Relaxed structures: GaAlB2N4

One point defect at a time was put into GaAlB2N4: N vacancy (next to 2 Al and 2 B); N vacancy (next to 2 B). The perfect cell has 32 atoms. Its lattice was held, and the atoms relaxed.

A neutral N vacancy (next to 2 Al and 2 B) in GaAlB2N4 (Amm2), 32-atom cell, spin-polarized, relaxed in r2SCAN (VASP):
{"group": "Cmm2", "cell": {"a": 5.625, "b": 11.241, "c": 8.345}, "sites": [["Al", "4c", 0.25, 0.25, 0.0018], ["Al", "4d", 0.2288, 0, 0.5113], ["B", "4e", 0, 0.123, 0.2515], ["B", "4e", 0, 0.1477, 0.7502], ["B", "4e", 0, 0.3777, 0.251], ["B", "4e", 0, 0.3785, 0.747], ["Ga", "4c", 0.25, 0.25, 0.497], ["Ga", "4d", 0.2451, 0, 0.9968], ["N", "2a", 0, 0, 0.1503], ["N", "2b", 0, 0.5, 0.1466], ["N", "2b", 0, 0.5, 0.6467], ["N", "4e", 0, 0.2507, 0.1442], ["N", "4e", 0, 0.2622, 0.6492], ["N", "8f", 0.2445, 0.1282, 0.8492], ["N", "8f", 0.2489, 0.1207, 0.3536]]}

A neutral N vacancy (next to 2 Al and 2 B) in GaAlB2N4 (Amm2), 32-atom cell, spin-polarized, relaxed in PBEsol (Quantum ESPRESSO):
{"group": "Cmm2", "cell": {"a": 5.611, "b": 11.21, "c": 8.359}, "sites": [["Al", "4c", 0.25, 0.25, 0.0017], ["Al", "4d", 0.228, 0, 0.512], ["B", "4e", 0, 0.1232, 0.2515], ["B", "4e", 0, 0.1479, 0.7508], ["B", "4e", 0, 0.3775, 0.2512], ["B", "4e", 0, 0.3788, 0.7473], ["Ga", "4c", 0.25, 0.25, 0.4969], ["Ga", "4d", 0.2452, 0, 0.997], ["N", "2a", 0, 0, 0.1509], ["N", "2b", 0, 0.5, 0.1471], ["N", "2b", 0, 0.5, 0.6478], ["N", "4e", 0, 0.2505, 0.1458], ["N", "4e", 0, 0.2622, 0.6495], ["N", "8f", 0.2445, 0.1277, 0.8478], ["N", "8f", 0.249, 0.1208, 0.3526]]}

A neutral N vacancy (next to 2 B) in GaAlB2N4 (Amm2), 32-atom cell, spin-polarized, relaxed in r2SCAN (VASP):
{"group": "Cmm2", "cell": {"a": 5.625, "b": 11.241, "c": 8.345}, "sites": [["Al", "4c", 0.25, 0.25, 0.9974], ["Al", "4d", 0.2451, 0, 0.4965], ["B", "4e", 0, 0.1246, 0.7518], ["B", "4e", 0, 0.1492, 0.2505], ["B", "4e", 0, 0.377, 0.7524], ["B", "4e", 0, 0.3791, 0.2453], ["Ga", "4c", 0.25, 0.25, 0.5018], ["Ga", "4d", 0.2168, 0, 0.0156], ["N", "2a", 0, 0, 0.6426], ["N", "2b", 0, 0.5, 0.1499], ["N", "2b", 0, 0.5, 0.639], ["N", "4e", 0, 0.2509, 0.6517], ["N", "4e", 0, 0.2622, 0.1431], ["N", "8f", 0.242, 0.1234, 0.3472], ["N", "8f", 0.2484, 0.1251, 0.8541]]}

A neutral N vacancy (next to 2 B) in GaAlB2N4 (Amm2), 32-atom cell, spin-polarized, relaxed in PBEsol (Quantum ESPRESSO):
{"group": "Cmm2", "cell": {"a": 5.611, "b": 11.21, "c": 8.359}, "sites": [["Al", "4c", 0.25, 0.25, 0.9973], ["Al", "4d", 0.2451, 0, 0.4968], ["B", "4e", 0, 0.1243, 0.7517], ["B", "4e", 0, 0.1495, 0.251], ["B", "4e", 0, 0.3771, 0.7524], ["B", "4e", 0, 0.3791, 0.2459], ["Ga", "4c", 0.25, 0.25, 0.5018], ["Ga", "4d", 0.2173, 0, 0.0156], ["N", "2a", 0, 0, 0.6441], ["N", "2b", 0, 0.5, 0.1505], ["N", "2b", 0, 0.5, 0.6404], ["N", "4e", 0, 0.2508, 0.6524], ["N", "4e", 0, 0.2623, 0.1442], ["N", "8f", 0.2421, 0.1234, 0.346], ["N", "8f", 0.2486, 0.1248, 0.853]]}
